Computed properties of Be2Zn3S3Te2 (R3m)

This crystal was derived from Mg2Zn3S3Te2 (R3m; itself made from ZnS by substitution) by replacing Mg by Be.

Method
HSE06: hybrid DFT, gave the structure
r2SCAN: meta-GGA DFT, relaxed for itself
MACE-MPA-0: machine-learned potential, relaxed for itself

Computing times, on virtual CPUs of a shared AMD EPYC server
Method | k-points | One run
HSE06 | 6×6×6 | 57 s on 6 CPUs
r2SCAN | 6×6×6 | 58 s on 1 CPU
r2SCAN+rVV10 | 6×6×6 | 44 s on 1 CPU
B3LYP | 4×4×4 | 59 s on 2 CPUs
MACE-MPA-0 | n/a | under 1 s on 1 CPU
One run is the wall time to compute the 10-atom cell from scratch, at fixed geometry with those k-points, plus any analysis of its bands, orbitals and charges, which differs between methods.

Spin-orbit coupling is left out of the properties listed below, though the crystal holds Te. The formation energy's elemental references include the S8 molecule.

Structure
The crystal is trigonal (R3m). Its primitive cell in extended XYZ format, in Å:
10
Lattice="-3.8902 0 0 1.9451 -3.369 0 1.9451 1.123 16.0758" pbc="T T T"
Be 0 -2.246 9.571
Be 0 0 0.013
S 0 0 15.5
S 1.945 -1.123 9.004
S 0 0 2.087
Zn 0 0 13.182
Zn -1.945 -1.123 6.682
Zn 0 -2.246 2.852
Te 0 -2.246 11.987
Te 0 -2.246 5.481

Properties
Property | HSE06 | r2SCAN | MACE-MPA-0
Band gap (eV) | 1.50 | 1.11 | n/a
Formation energy (eV/atom) | −0.686 | −0.696 | −0.571
Volume per atom (Å³) | 21.07 | 20.96 | 21.21
Bulk modulus (GPa) | n/a | n/a | 55
Harmonic-mean electron mass (m_e) | n/a | 0.236 | n/a
Harmonic-mean hole mass (m_e) | n/a | 0.32 | n/a

In HSE06 the gap is direct. PBEsol in a DFT program disagrees on the band gap, giving 0.60 eV. The hybrid B3LYP in a DFT program disagrees on the band gap, giving 1.89 eV.

Stability
At 0 K, MACE-MPA-0 finds no imaginary vibration in a supercell of 40 atoms.